Relaxed structures: Y2TaNbO8

Biaxial strain was applied to Y2TaNbO8 in the (010) plane. Positive strain is tensile. Indices refer to the conventional cell of the ordered crystal (C2). The atoms and the rest of the lattice relaxed, so that the only stress is the imposed one.

Y2TaNbO8 (C2), relaxed in PBE (GPAW):
{"group": "C2", "cell": {"a": 7.046, "b": 11.055, "c": 5.094, "beta": 131.04}, "sites": [["Nb", "2b", 0, 0.6056, 0.5], ["O", "4c", 0.1577, 0.7084, 0.4097], ["O", "4c", 0.1578, 0.2905, 0.9089], ["O", "4c", 0.2402, 0.5319, 0.9549], ["O", "4c", 0.2483, 0.9673, 0.5371], ["Ta", "2a", 0, 0.398, 0], ["Y", "2a", 0, 0.8701, 0], ["Y", "2b", 0, 0.13, 0.5]]}

Y2TaNbO8 (C2), +0.75% biaxial strain in the (010) plane, relaxed in PBE (GPAW):
{"group": "C2", "cell": {"a": 7.099, "b": 10.994, "c": 5.132, "beta": 131.04}, "sites": [["Nb", "2b", 0, 0.6062, 0.5], ["O", "4c", 0.1569, 0.7088, 0.4089], ["O", "4c", 0.157, 0.2901, 0.9082], ["O", "4c", 0.2399, 0.532, 0.9519], ["O", "4c", 0.2485, 0.9672, 0.5401], ["Ta", "2a", 0, 0.3975, 0], ["Y", "2a", 0, 0.8704, 0], ["Y", "2b", 0, 0.1298, 0.5]]}

Y2TaNbO8 (C2), +1.5% biaxial strain in the (010) plane, relaxed in PBE (GPAW):
{"group": "C2", "cell": {"a": 7.152, "b": 10.937, "c": 5.17, "beta": 131.04}, "sites": [["Nb", "2b", 0, 0.6067, 0.5], ["O", "4c", 0.1558, 0.7092, 0.4078], ["O", "4c", 0.156, 0.2897, 0.9072], ["O", "4c", 0.2398, 0.532, 0.9485], ["O", "4c", 0.2486, 0.9671, 0.5435], ["Ta", "2a", 0, 0.397, 0], ["Y", "2a", 0, 0.8707, 0], ["Y", "2b", 0, 0.1296, 0.5]]}

Y2TaNbO8 (C2), +2.25% biaxial strain in the (010) plane, relaxed in PBE (GPAW):
{"group": "C2", "cell": {"a": 7.205, "b": 10.882, "c": 5.209, "beta": 131.04}, "sites": [["Nb", "2b", 0, 0.6074, 0.5], ["O", "4c", 0.1545, 0.7097, 0.4064], ["O", "4c", 0.1547, 0.2892, 0.906], ["O", "4c", 0.2397, 0.5319, 0.9446], ["O", "4c", 0.2487, 0.9671, 0.5474], ["Ta", "2a", 0, 0.3964, 0], ["Y", "2a", 0, 0.871, 0], ["Y", "2b", 0, 0.1295, 0.5]]}

Y2TaNbO8 (C2), +2.25% biaxial strain in the (010) plane, other dimensions held, relaxed in PBE (GPAW):
{"group": "C2", "cell": {"a": 7.205, "b": 11.055, "c": 5.209, "beta": 131.04}, "sites": [["Nb", "2b", 0, 0.6071, 0.5], ["O", "4c", 0.1547, 0.2912, 0.9054], ["O", "4c", 0.1547, 0.7078, 0.4062], ["O", "4c", 0.2406, 0.5327, 0.9442], ["O", "4c", 0.2478, 0.9663, 0.548], ["Ta", "2a", 0, 0.3965, 0], ["Y", "2a", 0, 0.8711, 0], ["Y", "2b", 0, 0.1292, 0.5]]}
